Relaxed structures: ZrTiSe4

In a sheet of ZrTiSe4, a fraction x of the Se atoms was replaced by Te. Every composition used one cell of 12 atoms with 8 of these sites, and the atoms and the in-plane lattice relaxed.

A sheet of Zr2Ti2Te3Se5, relaxed in PBE (VASP):
12
Lattice="0 -7.4626 0 6.479 3.7313 0 0 0 16.3212" pbc="T T F"
Te 2.113 -3.731 6.294
Te 2.059 0 6.32
Se 5.465 -1.837 6.677
Se 5.465 1.837 6.677
Ti 6.415 0 8.149
Zr 3.249 -5.557 8.214
Zr 3.249 -1.906 8.214
Ti 0.017 0 8.213
Se 1.018 -5.62 9.671
Se 1.018 -1.843 9.671
Se 4.385 -3.731 9.761
Te 4.422 0 10.064

A sheet of Zr2Ti2Te5Se3, relaxed in PBE (VASP):
12
Lattice="0 -7.5652 0 6.5827 3.7826 0 0 0 16.3916" pbc="T T F"
Te 2.129 -3.785 6.367
Te 2.129 0.002 6.367
Te 5.538 1.891 6.451
Se 5.541 -1.891 6.747
Ti 0.019 -7.527 8.233
Ti 0.019 -3.821 8.233
Zr 3.298 -1.891 8.215
Zr 3.257 -5.674 8.258
Se 1.011 -1.891 9.644
Se 1.027 -5.674 9.702
Te 4.472 -3.784 10.067
Te 4.472 0.002 10.067

A sheet of Zr2Ti2Te7Se, relaxed in PBE (VASP):
12
Lattice="0 -7.7133 0 6.6608 3.8566 0 0 0 16.4621" pbc="T T F"
Te 2.165 -3.862 6.436
Te 2.165 0.005 6.436
Te 5.61 -1.928 6.532
Te 5.623 1.928 6.48
Zr 3.272 -5.785 8.251
Ti 0.009 -3.782 8.268
Zr 3.33 -1.928 8.287
Ti 0.009 -0.075 8.268
Se 1.025 -1.928 9.694
Te 1.043 -5.785 10.002
Te 4.527 -3.858 10.059
Te 4.527 0.002 10.059

A sheet of ZrTiTe4, relaxed in PBE (VASP):
12
Lattice="0 -7.7677 0 6.7463 3.8838 0 0 0 16.4974" pbc="T T F"
Te 2.176 -3.884 6.461
Te 5.692 -1.942 6.523
Te 2.176 0 6.461
Te 5.692 1.942 6.523
Ti 0 -3.884 8.249
Zr 3.373 -1.942 8.249
Ti 0 0 8.249
Zr 3.373 1.942 8.249
Te 1.054 -5.826 9.975
Te 4.571 -3.884 10.037
Te 1.054 -1.942 9.975
Te 4.571 0 10.037
